Relaxed structures: IrCoNiAl3

The amount of Ge in IrCoNiAl3 was varied, by putting it in place of one Al atom (next to 6 Al, 4 Ir and 4 Ni) in cells of 24 and 12 atoms. In each cell the atoms and the lattice relaxed.

Ge substituting for Al (next to 6 Al, 4 Ir and 4 Ni) in IrCoNiAl3 (P4mm), 8.33% Ge, spin-polarized, relaxed in PBEsol (VASP):
{"group": "I4mm", "cell": {"a": 5.833, "c": 17.248}, "sites": [["Al", "2a", 0, 0, 0.0004], ["Al", "2a", 0, 0, 0.1578], ["Al", "2a", 0, 0, 0.5031], ["Al", "2a", 0, 0, 0.6603], ["Al", "2a", 0, 0, 0.839], ["Al", "4b", 0, 0.5, 0.0012], ["Al", "4b", 0, 0.5, 0.1592], ["Al", "4b", 0, 0.5, 0.3391], ["Co", "8c", 0.2499, 0.2499, 0.5802], ["Ge", "2a", 0, 0, 0.3426], ["Ir", "8c", 0.2486, 0.2486, 0.2504], ["Ni", "8c", 0.2488, 0.2488, 0.4189]]}

Ge substituting for Al (next to 6 Al, 4 Ir and 4 Ni) in IrCoNiAl3 (P4mm), 16.7% Ge, spin-polarized, relaxed in PBEsol (VASP):
12
Lattice="-2.9112 -2.9112 0 -2.9112 2.9112 0 2.9112 0 -8.6771" pbc="T T T"
Al -1.456 -1.456 -7.085
Al -1.456 1.456 -7.096
Co -2.911 0 -5.734
Co 0 0 -5.734
Al -1.456 -1.456 -4.358
Al -1.456 1.456 -4.381
Ni -2.911 0 -2.921
Ni 0 0 -2.921
Ge -1.456 1.456 -1.611
Al -1.456 -1.456 -1.542
Ir -2.911 0 -0.001
Ir 0 0 -0.001
